Relaxed structures: Ag5Hg

The amount of Au in Ag5Hg was varied, by putting it in place of one Ag atom (site 6 of 10) in cells of 48 and 12 atoms. In each cell the atoms and the lattice relaxed.

Ag5Hg (P3m1), relaxed in PBE+D3 (CP2K):
{"group": "P3m1", "cell": {"a": 2.956, "c": 28.29}, "sites": [["Ag", "1a", 0, 0, 0.3318], ["Ag", "1a", 0, 0, 0.5084], ["Ag", "1a", 0, 0, 0.6702], ["Ag", "1a", 0, 0, 0.8323], ["Ag", "1a", 0, 0, 0.9943], ["Ag", "1b", "1/3", "2/3", 0.075], ["Ag", "1b", "1/3", "2/3", 0.7512], ["Ag", "1c", "2/3", "1/3", 0.2513], ["Ag", "1c", "2/3", "1/3", 0.5892], ["Ag", "1c", "2/3", "1/3", 0.9132], ["Hg", "1a", 0, 0, 0.1632], ["Hg", "1b", "1/3", "2/3", 0.4201]]}

Au substituting for Ag (site 6 of 10) in Ag5Hg (P3m1), 2.5% Au, relaxed in PBE (VASP):
{"group": "P3m1", "cell": {"a": 6.031, "c": 28.618}, "sites": [["Ag", "1a", 0, 0, 0.2512], ["Ag", "1a", 0, 0, 0.9136], ["Ag", "1b", "1/3", "2/3", 0.0763], ["Ag", "1b", "1/3", "2/3", 0.7506], ["Ag", "1c", "2/3", "1/3", 0.332], ["Ag", "1c", "2/3", "1/3", 0.5066], ["Ag", "1c", "2/3", "1/3", 0.67], ["Ag", "1c", "2/3", "1/3", 0.8324], ["Ag", "1c", "2/3", "1/3", 0.9952], ["Ag", "3d", 0, 0.5, 0.2511], ["Ag", "3d", 0.1667, 0.3333, 0.6695], ["Ag", "3d", 0.1667, 0.3334, 0.9952], ["Ag", "3d", 0.1668, 0.3336, 0.3321], ["Ag", "3d", 0.1669, 0.3338, 0.8324], ["Ag", "3d", 0.1669, 0.3338, 0.5072], ["Ag", "3d", 0.3329, 0.1664, 0.751], ["Ag", "3d", 0.3334, 0.1667, 0.0763], ["Ag", "3d", 0.5, 0, 0.9137], ["Ag", "3d", 0.5006, 0.0011, 0.5882], ["Au", "1a", 0, 0, 0.5882], ["Hg", "1b", "1/3", "2/3", 0.4198], ["Hg", "1c", "2/3", "1/3", 0.1638], ["Hg", "3d", 0.1667, 0.3333, 0.1638], ["Hg", "3d", 0.3331, 0.1665, 0.4195]]}

Au substituting for Ag (site 6 of 10) in Ag5Hg (P3m1), 10% Au, relaxed in PBE (VASP):
12
Lattice="3.015 0 0 -1.5075 2.611 0 0 0 28.6219" pbc="T T T"
Ag 0 1.741 2.181
Hg 0 0 4.691
Ag 1.507 0.87 7.197
Ag 0 0 9.513
Hg 0 1.741 12.016
Ag 0 0 14.508
Au 1.507 0.87 16.835
Ag 0 0 19.166
Ag 0 1.741 21.486
Ag 0 0 23.82
Ag 1.507 0.87 26.148
Ag 0 0 28.482

Au substituting for Ag (site 6 of 10) in Ag5Hg (P3m1), 10% Au, relaxed in PBE+D3 (CP2K):
12
Lattice="2.9561 0 0 -1.4781 2.5601 0 0 0 28.2989" pbc="T T T"
Ag 0 1.707 2.12
Hg 0 0 4.622
Ag 1.478 0.853 7.121
Ag 0 0 9.4
Hg 0 1.707 11.892
Ag 0 0 14.368
Au 1.478 0.853 16.669
Ag 0 0 18.974
Ag 0 1.707 21.254
Ag 0 0 23.549
Ag 1.478 0.853 25.839
Ag 0 0 28.135
